Relaxed structures: Sc5NO5

One point defect at a time was put into Sc5NO5: O vacancy (site 3 of 3); Sc vacancy (site 1 of 3); Sc vacancy (site 3 of 3). The perfect cell has 33 atoms. Its lattice was held, and the atoms relaxed.

Sc5NO5 (C2/m), relaxed in PBEsol:
{"group": "C2/m", "cell": {"a": 9.869, "b": 4.329, "c": 6.192, "beta": 108.57}, "sites": [["N", "2b", 0, 0.5, 0], ["O", "2d", 0, 0.5, 0.5], ["O", "4i", 0.1763, 0, 0.8501], ["O", "4i", 0.1766, 0, 0.3272], ["Sc", "2a", 0, 0, 0], ["Sc", "4i", 0.1544, 0.5, 0.8217], ["Sc", "4i", 0.164, 0.5, 0.3348]]}

A neutral O vacancy (site 3 of 3) in Sc5NO5 (C2/m), 33-atom cell, relaxed in r2SCAN:
32
Lattice="-2.9728 -2.1764 -5.9135 1.9974 4.3528 -5.9062 4.9702 -6.5292 0.0073" pbc="T T T"
Sc 2.113 -2.18 -10.76
Sc -0.016 -0.06 -9.833
O 3.003 -2.17 -8.864
O -1.966 -0.004 -8.864
Sc 1.037 -2.18 -7.872
Sc 1.05 2.168 -7.871
O 0.883 -4.347 -7.834
O 0.87 -0.011 -7.84
Sc 3.881 -2.179 -6.958
Sc -1.083 0.003 -6.953
O 4.058 -4.353 -6.783
O -0.919 -2.175 -6.798
O 4.056 -0.001 -6.784
N 2.003 -6.528 -5.901
Sc 1.984 -4.346 -5.905
N 1.991 -2.179 -5.9
Sc 1.987 -0.007 -5.911
N 2.005 2.178 -5.903
O -0.048 -4.372 -5.03
O 4.92 -2.176 -5.038
O -0.05 0.019 -5.033
Sc 5.089 -4.348 -4.847
Sc 0.08 -2.178 -4.838
O 3.122 -4.335 -3.977
O 3.124 -0.017 -3.973
Sc 2.96 -6.47 -3.916
Sc 2.944 -2.174 -3.922
O 1.007 -2.179 -2.943
Sc 4.015 -4.343 -1.975
O 3.848 -6.524 -1.938
Sc 1.891 -2.177 -1.042
Sc 4.948 -6.529 -0.062

A neutral O vacancy (site 3 of 3) in Sc5NO5 (C2/m), 33-atom cell, relaxed in PBEsol:
32
Lattice="-2.9526 -2.1644 -5.875 1.9817 4.3288 -5.8666 4.9343 -6.4933 0.0083" pbc="T T T"
Sc 2.089 -2.165 -10.692
Sc -0.022 -0.065 -9.767
O 2.98 -2.159 -8.805
O -1.953 -0.004 -8.806
O 0.887 -4.323 -7.785
Sc 1.029 -2.169 -7.821
O 0.874 -0.008 -7.792
Sc 1.038 2.155 -7.812
Sc 3.857 -2.167 -6.909
Sc -1.072 0.002 -6.905
O -0.918 -2.163 -6.756
O 4.024 -4.329 -6.745
O 4.02 -0.001 -6.745
N 1.986 -6.493 -5.86
Sc 1.971 -4.322 -5.869
N 1.973 -2.167 -5.859
Sc 1.974 -0.007 -5.873
N 1.988 2.167 -5.866
O -0.046 -4.344 -4.989
O 4.888 -2.164 -4.995
O -0.048 0.015 -4.992
Sc 5.045 -4.326 -4.815
Sc 0.084 -2.166 -4.811
Sc 2.933 -6.429 -3.889
O 3.085 -4.314 -3.947
Sc 2.928 -2.162 -3.896
O 3.087 -0.013 -3.944
O 0.996 -2.166 -2.924
Sc 3.984 -4.318 -1.96
O 3.833 -6.491 -1.927
Sc 1.882 -2.164 -1.034
Sc 4.908 -6.492 -0.059

A neutral Sc vacancy (site 1 of 3) in Sc5NO5 (C2/m), 33-atom cell, relaxed in r2SCAN:
{"group": "P-1", "cell": {"a": 6.967, "b": 7.604, "c": 8.206, "alpha": 72.72, "beta": 89.39, "gamma": 68.39}, "sites": [["N", "1h", 0.5, 0.5, 0.5], ["N", "2i", 0.1667, 0.8276, 0.8288], ["O", "1c", 0, 0.5, 0], ["O", "2i", 0.0424, 0.633, 0.597], ["O", "2i", 0.1448, 0.6998, 0.2478], ["O", "2i", 0.2062, 0.9415, 0.4402], ["O", "2i", 0.3142, 0.0373, 0.081], ["O", "2i", 0.326, 0.1666, 0.6707], ["O", "2i", 0.3829, 0.2932, 0.2606], ["O", "2i", 0.4646, 0.3907, 0.8932], ["Sc", "2i", 0.0608, 0.1088, 0.6311], ["Sc", "2i", 0.1131, 0.2202, 0.214], ["Sc", "2i", 0.2256, 0.433, 0.4523], ["Sc", "2i", 0.2519, 0.5705, 0.0525], ["Sc", "2i", 0.3339, 0.6647, 0.6659], ["Sc", "2i", 0.404, 0.7756, 0.2839], ["Sc", "2i", 0.4263, 0.8951, 0.8911]]}

A neutral Sc vacancy (site 1 of 3) in Sc5NO5 (C2/m), 33-atom cell, relaxed in PBEsol:
{"group": "P-1", "cell": {"a": 6.922, "b": 7.555, "c": 8.155, "alpha": 72.65, "beta": 89.43, "gamma": 68.41}, "sites": [["N", "1h", 0.5, 0.5, 0.5], ["N", "2i", 0.1663, 0.8279, 0.829], ["O", "1c", 0, 0.5, 0], ["O", "2i", 0.0436, 0.6315, 0.598], ["O", "2i", 0.1437, 0.7006, 0.2469], ["O", "2i", 0.2069, 0.9419, 0.4405], ["O", "2i", 0.3127, 0.0383, 0.0799], ["O", "2i", 0.3265, 0.1664, 0.6707], ["O", "2i", 0.3836, 0.2921, 0.2618], ["O", "2i", 0.4635, 0.3909, 0.893], ["Sc", "2i", 0.0608, 0.1089, 0.6303], ["Sc", "2i", 0.1133, 0.2202, 0.2148], ["Sc", "2i", 0.2254, 0.4333, 0.4521], ["Sc", "2i", 0.2526, 0.5699, 0.0525], ["Sc", "2i", 0.3338, 0.6647, 0.666], ["Sc", "2i", 0.403, 0.7759, 0.2834], ["Sc", "2i", 0.4272, 0.8947, 0.8911]]}

A neutral Sc vacancy (site 3 of 3) in Sc5NO5 (C2/m), 33-atom cell, relaxed in r2SCAN:
32
Lattice="-2.9728 -2.1764 -5.9135 1.9974 4.3528 -5.9062 4.9702 -6.5292 0.0073" pbc="T T T"
Sc 2.105 -2.268 -10.72
Sc 0.071 0.049 -9.855
O 0.104 2.173 -9.877
O 2.985 -6.48 -8.865
O 2.998 -2.202 -8.858
Sc 1.157 2.177 -8.025
O 0.846 -4.351 -7.814
Sc 0.944 -2.186 -7.815
O 0.871 0.008 -7.835
Sc 3.894 -2.194 -7.002
Sc -1.069 0.034 -6.973
O -0.979 -2.155 -6.924
O 4.036 -4.318 -6.777
O 4.073 -0.04 -6.768
N 2.056 -2.176 -5.952
N 2.012 -6.525 -5.906
Sc -2.853 -2.175 -5.929
N 2.015 2.175 -5.894
Sc 1.909 -4.316 -5.825
Sc 1.901 -0.034 -5.847
O 4.952 -2.179 -5.089
O -0.076 0.186 -5.083
O -0.066 -4.542 -5.015
Sc 5.073 -4.267 -4.861
Sc 3.088 -6.591 -3.983
O 3.109 -4.321 -3.973
O 3.101 -0.036 -3.969
Sc 2.71 -2.174 -3.893
O 1.056 -2.223 -2.784
O 3.869 -6.534 -1.967
Sc 4.005 -4.338 -1.984
Sc 1.937 -2.175 -0.948

A neutral Sc vacancy (site 3 of 3) in Sc5NO5 (C2/m), 33-atom cell, relaxed in PBEsol:
32
Lattice="-2.9526 -2.1644 -5.875 1.9817 4.3288 -5.8666 4.9343 -6.4933 0.0083" pbc="T T T"
Sc 2.084 -2.251 -10.652
Sc 0.065 0.048 -9.789
O 0.095 2.161 -9.811
O 2.962 -6.448 -8.806
O 2.975 -2.188 -8.799
Sc 1.144 2.165 -7.967
O 0.851 -4.327 -7.767
Sc 0.938 -2.173 -7.767
O 0.876 0.008 -7.784
Sc 3.868 -2.182 -6.951
O -0.973 -2.143 -6.877
Sc -1.059 0.029 -6.924
O 4.002 -4.297 -6.737
O 4.036 -0.038 -6.727
N 1.994 -6.489 -5.866
Sc -2.84 -2.163 -5.89
N 2.034 -2.164 -5.91
N 1.997 2.163 -5.856
Sc 1.899 -4.295 -5.791
Sc 1.893 -0.031 -5.813
O -0.064 -4.509 -4.977
O 4.909 -2.167 -5.045
O -0.075 0.177 -5.044
Sc 5.031 -4.248 -4.829
Sc 3.061 -6.553 -3.953
O 3.075 -4.301 -3.944
Sc 2.702 -2.162 -3.867
O 3.067 -0.032 -3.942
O 1.049 -2.209 -2.77
O 3.85 -6.498 -1.952
Sc 3.973 -4.316 -1.97
Sc 1.927 -2.159 -0.942
